Relaxed structures: SnPtS4

Biaxial strain was applied to SnPtS4 in the (0001) plane. Positive strain is tensile. The atoms and the rest of the lattice relaxed, so that the only stress is the imposed one.

SnPtS4 (P-3m1), -1% biaxial strain in the (0001) plane, relaxed in PBE+D3(BJ) (VASP):
{"group": "P-3m1", "cell": {"a": 3.578, "c": 10.813}, "sites": [["Pt", "1b", 0, 0, 0.5], ["S", "2d", "1/3", "2/3", 0.3882], ["S", "2d", "1/3", "2/3", 0.8604], ["Sn", "1a", 0, 0, 0]]}

SnPtS4 (P-3m1), +1% biaxial strain in the (0001) plane, relaxed in PBE+D3(BJ) (VASP):
{"group": "P-3m1", "cell": {"a": 3.65, "c": 10.493}, "sites": [["Pt", "1b", 0, 0, 0.5], ["S", "2d", "1/3", "2/3", 0.3887], ["S", "2d", "1/3", "2/3", 0.8586], ["Sn", "1a", 0, 0, 0]]}

SnPtS4 (P-3m1), +2% biaxial strain in the (0001) plane, relaxed in PBE+D3(BJ) (VASP):
{"group": "P-3m1", "cell": {"a": 3.687, "c": 10.328}, "sites": [["Pt", "1b", 0, 0, 0.5], ["S", "2d", "1/3", "2/3", 0.3888], ["S", "2d", "1/3", "2/3", 0.8576], ["Sn", "1a", 0, 0, 0]]}

SnPtS4 (P-3m1), +2% biaxial strain in the (0001) plane, other dimensions held, relaxed in PBE+D3(BJ) (VASP):
{"group": "P-3m1", "cell": {"a": 3.687, "c": 10.657}, "sites": [["Pt", "1b", 0, 0, 0.5], ["S", "2d", "1/3", "2/3", 0.3917], ["S", "2d", "1/3", "2/3", 0.8615], ["Sn", "1a", 0, 0, 0]]}
